Relaxed structures: Ga2S2Te

In Ga2S2Te, one Ga atom in 12 was replaced by P, As or Se. All runs used one cell of 30 atoms, in which the atoms and the lattice relaxed.

P substituting for Ga in Ga2S2Te (I41md), 1 in 12, relaxed in HSE06:
30
Lattice="-0.1856 7.2101 0.0289 7.1919 -0.1822 -0.1114 3.7325 3.454 -15.5685" pbc="T T T"
P 3.773 5.328 -15.508
Ga 3.717 9.163 -15.5
Te 6.972 6.85 -14.573
S 3.351 5.45 -13.383
S 3.525 8.841 -13.196
Ga 9.015 7.071 -13.082
Ga 5.05 7.062 -12.908
Te 7.161 3.364 -12.055
S 8.788 7.018 -10.786
S 5.373 6.925 -10.643
Ga 7.148 5.374 -10.462
Ga 7.043 8.574 -10.417
Te 3.629 3.453 -9.435
S 7.227 1.659 -8.165
S 7.267 5.069 -8.18
Ga 8.845 3.339 -7.914
Ga 5.656 3.393 -7.863
Te 3.574 7.086 -6.87
S 5.386 3.45 -5.581
S 1.987 3.482 -5.525
Ga 3.672 1.861 -5.274
Ga 3.708 5.074 -5.286
Te 7.235 6.988 -4.306
S 3.715 1.541 -2.991
S 3.713 5.38 -3.012
Ga 5.223 7.168 -2.753
Ga 1.994 6.956 -2.536
Te 6.079 3.539 -1.283
S 5.778 0.108 -0.429
S 1.941 6.674 -0.322

P substituting for Ga in Ga2S2Te (I41md), 1 in 12, relaxed in PBEsol:
30
Lattice="-0.1675 7.1204 0.0122 7.0869 -0.1643 -0.1004 3.6673 3.4535 -15.2719" pbc="T T T"
P 3.776 5.295 -15.249
Ga 3.653 9.09 -15.202
Te 6.877 6.851 -14.384
S 3.333 5.365 -13.107
S 3.459 8.798 -12.91
Ga 8.893 6.997 -12.846
Ga 4.986 7.018 -12.667
Te 7.039 3.337 -11.89
S 8.7 6.941 -10.557
S 5.258 6.863 -10.403
Ga 7.035 5.323 -10.267
Ga 6.949 8.488 -10.23
Te 3.581 3.417 -9.328
S 7.16 5.069 -7.99
S 6.961 8.75 -7.954
Ga 8.722 3.332 -7.762
Ga 5.571 3.371 -7.711
Te 3.528 7.022 -6.815
S 5.34 3.43 -5.434
S 1.918 3.469 -5.387
Ga 3.607 1.862 -5.173
Ga 3.653 5.041 -5.192
Te 7.139 6.929 -4.31
S 3.651 1.584 -2.893
S 3.654 5.313 -2.919
Ga 5.164 7.099 -2.712
Ga 1.959 6.915 -2.497
Te 5.975 3.52 -1.307
S 5.669 0.133 -0.398
S 1.931 6.656 -0.271

P substituting for Ga in Ga2S2Te (I41md), 1 in 12, relaxed in r2SCAN:
30
Lattice="-0.1724 7.1971 0.0252 7.1678 -0.1693 -0.0997 3.7027 3.4614 -15.4615" pbc="T T T"
P 3.771 5.314 -15.422
Ga 3.703 9.161 -15.392
Te 6.969 6.861 -14.493
S 3.359 5.44 -13.278
S 3.512 8.844 -13.099
Ga 8.996 7.066 -12.976
Ga 5.044 7.068 -12.826
Te 7.135 3.373 -11.983
S 8.774 7.016 -10.687
S 5.348 6.932 -10.563
Ga 7.121 5.38 -10.382
Ga 7.025 8.573 -10.34
Te 3.605 3.46 -9.388
S 7.228 5.087 -8.104
S 7.02 8.86 -8.064
Ga 5.624 3.401 -7.803
Ga 8.801 3.352 -7.847
Te 3.55 7.086 -6.838
S 1.951 3.488 -5.473
S 5.361 3.455 -5.525
Ga 3.64 1.87 -5.228
Ga 3.676 5.076 -5.249
Te 7.197 6.99 -4.283
S 3.677 5.372 -2.98
S 3.678 1.561 -2.948
Ga 5.188 7.158 -2.724
Ga 1.976 6.963 -2.515
Te 6.14 3.552 -1.337
S 5.742 0.108 -0.409
S 1.955 6.674 -0.301

As substituting for Ga in Ga2S2Te (I41md), 1 in 12, relaxed in HSE06:
30
Lattice="0 7.1597 0.2006 7.1536 0 0 3.5768 3.1531 -15.9415" pbc="T T T"
As 3.577 4.309 -15.808
Te 7.154 6.78 -14.529
S 3.577 8.576 -13.601
S 3.577 5.232 -12.996
Ga 5.128 6.873 -12.947
Ga 9.179 6.873 -12.947
Te 7.154 3.633 -12.066
S 5.448 7.175 -10.669
S 8.859 7.175 -10.669
Ga 7.154 5.586 -10.399
Ga 7.154 8.737 -10.358
Te 3.577 3.542 -9.497
S 7.154 1.779 -8.244
S 7.154 5.192 -8.124
Ga 5.573 3.472 -7.906
Ga 8.734 3.472 -7.906
Te 3.577 7.028 -6.835
S 1.869 3.409 -5.608
S 5.285 3.409 -5.608
Ga 3.577 1.823 -5.384
Ga 3.577 4.982 -5.298
Te 7.154 6.953 -4.32
S 3.577 1.464 -3.097
S 3.577 5.22 -2.994
Ga 1.98 6.918 -2.707
Ga 5.174 6.918 -2.707
Te 7.154 3.177 -1.551
S 1.684 6.824 -0.413
S 5.47 6.824 -0.413
Ga 7.154 5.197 0.074

As substituting for Ga in Ga2S2Te (I41md), 1 in 12, relaxed in PBEsol:
30
Lattice="0 6.9889 -0.0252 7.0326 0 0 3.5163 3.5625 -15.4047" pbc="T T T"
As 3.516 5.205 -15.367
Te 7.033 6.86 -14.397
S 3.516 8.485 -13.319
Ga 5.047 6.778 -12.756
Ga 9.018 6.778 -12.756
S 3.516 5.04 -12.691
Te 7.033 3.622 -11.883
S 5.307 7.101 -10.495
S 8.758 7.101 -10.495
Ga 7.033 8.653 -10.28
Ga 7.033 5.546 -10.195
Te 3.516 3.614 -9.333
S 7.033 1.865 -7.96
S 7.033 5.296 -7.921
Ga 5.463 3.574 -7.681
Ga 8.602 3.574 -7.681
Te 3.516 7.079 -6.808
S 1.79 3.582 -5.393
S 5.242 3.582 -5.393
Ga 3.516 5.137 -5.151
Ga 3.516 2.031 -5.125
Te 7.033 7.111 -4.333
S 3.516 5.376 -2.864
S 3.516 1.809 -2.832
Ga 1.934 7.089 -2.659
Ga 5.099 7.089 -2.659
Te 7.033 3.5 -2.05
S 1.659 6.987 -0.362
S 5.374 6.987 -0.362
Ga 7.033 5.269 -0.198

As substituting for Ga in Ga2S2Te (I41md), 1 in 12, relaxed in r2SCAN:
30
Lattice="0 7.1426 0.1698 7.1296 0 0 3.5648 3.2098 -15.7881" pbc="T T T"
As 3.565 4.497 -15.665
Te 7.13 6.812 -14.473
S 3.565 8.605 -13.46
S 3.565 5.234 -12.903
Ga 5.114 6.896 -12.872
Ga 9.145 6.896 -12.872
Te 7.13 3.599 -11.999
S 5.421 7.148 -10.595
S 8.838 7.148 -10.595
Ga 7.13 5.559 -10.335
Ga 7.13 8.707 -10.292
Te 3.565 3.526 -9.441
S 7.13 1.77 -8.156
S 7.13 5.195 -8.062
Ga 5.554 3.471 -7.837
Ga 8.705 3.471 -7.837
Te 3.565 7.026 -6.807
S 1.853 3.422 -5.546
S 5.277 3.422 -5.546
Ga 3.565 1.838 -5.322
Ga 3.565 4.994 -5.248
Te 7.13 6.959 -4.289
S 3.565 1.503 -3.04
S 3.565 5.227 -2.952
Ga 1.977 6.933 -2.669
Ga 5.153 6.933 -2.669
Te 7.13 3.292 -1.615
S 1.71 6.866 -0.381
S 5.419 6.866 -0.381
Ga 7.13 5.274 0.048

Se substituting for Ga in Ga2S2Te (I41md), 1 in 12, spin-polarized, relaxed in HSE06:
30
Lattice="-0.0862 7.2066 0.3549 7.195 -0.0833 -0.0567 3.6894 2.8146 -16.1254" pbc="T T T"
Se 10.166 4.433 -15.216
Te 7.168 6.647 -14.612
S 3.636 8.542 -13.567
S 3.495 5.214 -13.084
Ga 5.198 6.899 -13.03
Ga 9.148 6.94 -13.018
Te 7.16 3.413 -12.248
S 5.45 6.911 -10.752
S 8.86 7.007 -10.747
Ga 7.201 5.339 -10.536
Ga 7.11 8.549 -10.379
Te 3.595 3.302 -9.652
S 7.177 1.504 -8.446
S 7.233 4.912 -8.286
Ga 5.608 3.226 -8.061
Ga 8.806 3.162 -8.08
Te 3.574 6.775 -6.918
S 1.926 3.093 -5.762
S 5.327 3.143 -5.793
Ga 3.66 1.494 -5.58
Ga 3.598 4.713 -5.384
Te 7.223 6.484 -4.279
S 3.736 1.119 -3.332
S 3.589 4.909 -3.109
Ga 5.222 6.576 -2.69
Ga 2.022 6.647 -2.611
Te 0.234 3.19 -0.764
S 5.319 6.529 -0.44
S 1.932 6.804 -0.381
Ga 0.085 5.768 0.204

Se substituting for Ga in Ga2S2Te (I41md), 1 in 12, spin-polarized, relaxed in PBEsol:
30
Lattice="-0.0782 7.053 0.3253 7.0877 -0.0752 -0.0466 3.617 2.8104 -15.8543" pbc="T T T"
Se 9.812 4.291 -15.009
Te 7.11 6.501 -14.46
S 3.599 8.424 -13.356
Ga 5.106 6.715 -12.867
S 3.46 5.044 -12.819
Ga 9.069 6.783 -12.792
Te 7.083 3.419 -12.123
S 5.341 6.818 -10.583
S 8.785 6.926 -10.528
Ga 7.11 5.292 -10.358
Ga 7.008 8.432 -10.245
Te 3.527 3.301 -9.549
S 7.052 1.484 -8.281
S 7.113 4.912 -8.108
Ga 5.506 3.214 -7.925
Ga 8.662 3.153 -7.936
Te 3.506 6.687 -6.883
S 5.276 3.126 -5.658
S 1.839 3.088 -5.626
Ga 3.581 1.516 -5.475
Ga 3.541 4.673 -5.3
Te 7.106 6.452 -4.287
S 3.639 1.199 -3.22
S 3.54 4.822 -3.026
Ga 5.134 6.523 -2.665
Ga 1.968 6.539 -2.569
Te 0.378 2.975 -0.755
S 5.235 6.481 -0.4
S 1.874 6.625 -0.342
Ga 0.052 5.456 0.158

Se substituting for Ga in Ga2S2Te (I41md), 1 in 12, spin-polarized, relaxed in r2SCAN:
30
Lattice="-0.0741 7.1628 0.3287 7.171 -0.0713 -0.0472 3.6619 2.8557 -15.9968" pbc="T T T"
Se 10.004 4.474 -15.17
Te 7.184 6.667 -14.541
S 3.633 8.547 -13.478
S 3.517 5.196 -13
Ga 5.18 6.881 -12.967
Ga 9.166 6.921 -12.913
Te 7.159 3.41 -12.179
S 5.434 6.9 -10.685
S 8.857 6.988 -10.649
Ga 7.185 5.336 -10.463
Ga 7.101 8.519 -10.315
Te 3.58 3.31 -9.591
S 7.151 1.517 -8.359
S 7.2 4.934 -8.212
Ga 5.585 3.24 -7.99
Ga 8.77 3.185 -8.006
Te 3.564 6.772 -6.886
S 1.899 3.122 -5.696
S 5.316 3.159 -5.724
Ga 3.633 1.53 -5.517
Ga 3.588 4.725 -5.335
Te 7.197 6.508 -4.26
S 3.693 1.178 -3.268
S 3.582 4.914 -3.062
Ga 5.193 6.602 -2.675
Ga 2.009 6.644 -2.577
Te 0.252 3.143 -0.853
S 5.317 6.586 -0.423
S 1.896 6.763 -0.357
Ga 0.067 5.642 0.163
